Cubic TiNbMoCo from first principles

The starting structure is a calculated one from the Alexandria database (agm001294392).

Method
Our DFT code relaxed the cell in r2SCAN, with our DFT code's soft PAW datasets, plane waves to 500 eV, Gaussian smearing of 0.1 eV. A copy was also relaxed with the hybrid HSE06 (our DFT code) and PBEsol (our DFT code).

Computing times, on virtual CPUs of a shared AMD EPYC server
Method | k-points | One run
r2SCAN (our DFT code) | 11×11×11 | 50 s on 1 CPU
r2SCAN (VASP) | 11×11×11 | not given
PBEsol (our DFT code) | 11×11×11 | 42 s on 1 CPU
SCAN (VASP) | 11×11×11 | not given
HSE06 (our DFT code) | 9×9×9 | 70 s on 8 CPUs
RPA@PBEsol (VASP) | n/a | not given
One run is the wall time to compute the 4-atom cell from scratch, at fixed geometry with those k-points, plus any analysis of its bands, orbitals and charges, which differs between methods. The RPA's time for a cell covers about twenty starts of its program, on the primitive cell and several k-meshes, which count as one run.

r2SCAN tends to overstate a metal's moments. HSE06 tends to make a metal's bands too wide and its moments too large, so a GGA is often nearer to measurement. The density of states is a broadened average over interpolated bands, and can be 20% or more from the value at the Fermi level itself. The spins were started parallel, and another order may lie lower.

Structure
The crystal is cubic (F-43m). Its primitive cell in POSCAR format:
TiNbMoCo
1.0
0 3.1066 3.1066
3.1066 0 3.1066
3.1066 3.1066 0
Ti Co Nb Mo
1 1 1 1
Direct
0 0 0
0.25 0.25 0.25
0.5 0.5 0.5
0.75 0.75 0.75

Properties
Formation energy (eV/atom): r2SCAN gives −0.162, HSE06 gives −0.193, PBEsol gives −0.198
Spin moment per atom (μB): r2SCAN gives 0.10, HSE06 gives 0.16, PBEsol gives 0.04
Volume per atom (Å³): r2SCAN gives 14.99, HSE06 gives 15.22, PBEsol gives 14.48
Bulk modulus (GPa): HSE06 gives 179, PBEsol gives 209
Density of states at E_F (states/eV per atom): r2SCAN gives 0.50, HSE06 gives 0.42, PBEsol gives 0.64
Shear modulus (GPa): HSE06 gives 89, PBEsol gives 93

It has no band gap in r2SCAN. It has none in HSE06 either. The machine-learned potential SevenNet-l3i5 disagrees on the shear modulus, giving 33 GPa. The hybrid HISS in our DFT code has no result, as its electronic state failed the program's own checks.

Stability
At 0 K, r2SCAN finds no imaginary vibration at the zone centre, though the machine-learned potential SevenNet-l3i5 finds it unstable, with imaginary vibration in a supercell of 32 atoms (down to 59i cm⁻¹). The RPA's numerical error is about 5 meV per atom in a crystal with a clear gap and 15 in one without, or at times three times that, so it doesn't resolve smaller differences. Its formation energies count from magnetic elements whose own energies can be 0.1 to 0.2 eV per atom off. In RPA@PBEsol (VASP), at the r2SCAN geometry and so with some strain energy, this crystal's formation energy from the elements is −0.154 eV/atom.